NbTiMo2N4 (P-6m2)

This crystal was modelled from NbWMo2N4 (P-6m2; itself made from MoN by substitution) by replacing W by Ti.

How was it computed?
PBEsol: plane-wave DFT (our DFT code), gave the structure
PET-OMat-S: machine-learned potential, relaxed for itself

Computing times, on virtual CPUs of a shared Intel Xeon (Granite Rapids) server
Method | k-points | One run
PBEsol (our DFT code) | 15×15×3 | 40 s on 1 CPU
PET-OMat-S | n/a | under 1 s on 1 CPU
One run is the wall time to compute the 8-atom cell from scratch, at fixed geometry with those k-points, plus any analysis of its bands, orbitals and charges, which differs between methods.

The density of states is a broadened average over interpolated bands, and can be 20% or more from the value at the Fermi level itself.

Where are the atoms?
{"space_group": "P-6m2 (No. 187)", "abc_angstrom": [2.857, 2.857, 11.235], "angles": [90, 90, 120], "sites": [["N", "2h", 0.3333, 0.6667, 0.121], ["N", "2i", 0.6667, 0.3333, 0.3735], ["Nb", "1b", 0, 0, 0.5], ["Mo", "2g", 0, 0, 0.2455], ["Ti", "1a", 0, 0, 0]]}

What does the calculation predict?
Formation energy (eV/atom): PBEsol gives −1.041, PET-OMat-S gives −0.905
Volume per atom (Å³): PBEsol gives 9.93, PET-OMat-S gives 10.23
Bulk modulus (GPa): PBEsol gives 344, PET-OMat-S gives 314
Density of states at E_F (states/eV per atom): PBEsol gives 0.40
Shear modulus (GPa): PBEsol gives 240, PET-OMat-S gives 211
Debye temperature from elasticity (K): PBEsol gives 833, PET-OMat-S gives 785
Highest phonon at Γ (cm⁻¹): PBEsol gives 631, PET-OMat-S gives 625

It has no band gap in PBEsol, and the states at the Fermi level are mainly Mo d and Ti d.

What is known of its stability?
At 0 K, PBEsol in the program VASP finds no imaginary vibration at the zone centre, though PET-OMat-S finds it unstable, with imaginary vibration in a supercell of 32 atoms (down to 106i cm⁻¹).